Relaxed structures: TaPbS2

Biaxial strain was applied to TaPbS2 in the (0001) plane. Positive strain is tensile. The atoms and the rest of the lattice relaxed, so that the only stress is the imposed one.

TaPbS2 (P63/mmc), relaxed in PBE (Quantum ESPRESSO):
{"group": "P6_3/mmc", "cell": {"a": 3.372, "c": 17.996}, "sites": [["Pb", "2a", 0, 0, 0], ["S", "4e", 0, 0, 0.1641], ["Ta", "2c", "1/3", "2/3", 0.25]]}

TaPbS2 (P63/mmc), -0.8% biaxial strain in the (0001) plane, relaxed in PBE (Quantum ESPRESSO):
{"group": "P6_3/mmc", "cell": {"a": 3.345, "c": 18.05}, "sites": [["Pb", "2a", 0, 0, 0], ["S", "4e", 0, 0, 0.1637], ["Ta", "2c", "1/3", "2/3", 0.25]]}

TaPbS2 (P63/mmc), -1.6% biaxial strain in the (0001) plane, relaxed in PBE (Quantum ESPRESSO):
{"group": "P6_3/mmc", "cell": {"a": 3.318, "c": 18.092}, "sites": [["Pb", "2a", 0, 0, 0], ["S", "4e", 0, 0, 0.1633], ["Ta", "2c", "1/3", "2/3", 0.25]]}

TaPbS2 (P63/mmc), -2.4% biaxial strain in the (0001) plane, relaxed in PBE (Quantum ESPRESSO):
{"group": "P6_3/mmc", "cell": {"a": 3.291, "c": 18.129}, "sites": [["Pb", "2a", 0, 0, 0], ["S", "4e", 0, 0, 0.163], ["Ta", "2c", "1/3", "2/3", 0.25]]}

TaPbS2 (P63/mmc), -2.4% biaxial strain in the (0001) plane, other dimensions held, relaxed in PBE (Quantum ESPRESSO):
{"group": "P6_3/mmc", "cell": {"a": 3.291, "c": 17.997}, "sites": [["Pb", "2a", 0, 0, 0], ["S", "4e", 0, 0, 0.1626], ["Ta", "2c", "1/3", "2/3", 0.25]]}
